CaCr7O12 (Im-3)

This crystal was built from CaMn7O12 (Im-3) by replacing Mn by Zn, then replacing Zn by Cr.

The geometry is from PBEsol (VASP, 520 eV cutoff) under symmetry constraints. Single-point runs followed with r2SCAN (VASP). Values from the machine-learned potential SevenNet-0 follow a separate relaxation.

Computing times, on virtual CPUs of a shared Intel Xeon server
Method | k-points | One run
PBEsol (VASP) | 6×6×6 | 1.9 min on 8 CPUs
r2SCAN (VASP) | 6×6×6 | 7.5 min on 8 CPUs
HSE06 (VASP) | 3×3×3 | 84 min on 16 CPUs
SevenNet-0 | n/a | under 1 s on 1 CPU
One run is the wall time to compute the 20-atom cell from scratch, at fixed geometry with those k-points, plus any analysis of its bands, orbitals and charges, which differs between methods.

A machine-learned potential finds that this structure, once disturbed, distorts and gains at least 33 meV per atom. Optical values are for the mean permittivity over polarisations, from direct transitions, broadened by 0.1 eV or more, and lack excitons, local fields and phonons. They have a k-mesh of their own (8×8×8), which can leave them a few per cent off. In tests on transparent crystals, the index at 589 nm was typically 11% too high in PBEsol and 6% too high in r2SCAN. Where d or f shells are partly filled, semilocal DFT can put their empty levels several eV too low, or make an insulator a metal, and the spectrum is then far off. In tests on known crystals, the index and extinction at 193 nm were typically 0.1 off, and at times 0.6. The density of states is a broadened average over interpolated bands, and can be 20% or more from the value at the Fermi level itself. Bulk CaCr7O12 was computed with parallel spins. At its relaxed geometry under PBEsol, one antiparallel start ends about 45 meV per magnetic atom higher, and no other order was tried.

Cubic, Im-3 (No. 204), with a = 7.290 Å
O 24g (0, 0.309, 0.182)
Ca 2a (0, 0, 0)
Cr 6b (0, 0, 1/2), 8c (1/4, 1/4, 1/4)

At 0 K, SevenNet-0 finds it unstable, with imaginary vibration at the zone centre (down to 176i cm⁻¹).

Property | PBEsol | SevenNet-0 | r2SCAN
Formation energy (eV/atom) | −2.027 | n/a | n/a
Spin moment per atom (μB) | 1.00 | n/a | 1.00
Volume per atom (Å³) | 9.69 | 10.30 | n/a
Reflectance at 589 nm (%) | 27.4 | n/a | 13.4
Refractive index at 589 nm | 2.99 | n/a | 2.15
Extinction coefficient at 193 nm | 1.57 | n/a | 1.43
Density of states within 0.4 eV of E_F (states/eV per atom) | 0.48 | n/a | 0.39

It has no band gap in PBEsol, and the states at the Fermi level are mainly Cr d and O p. PBEsol+DMFT in the program w2dynamics has no result, as it moved more charge than its fixed density allows.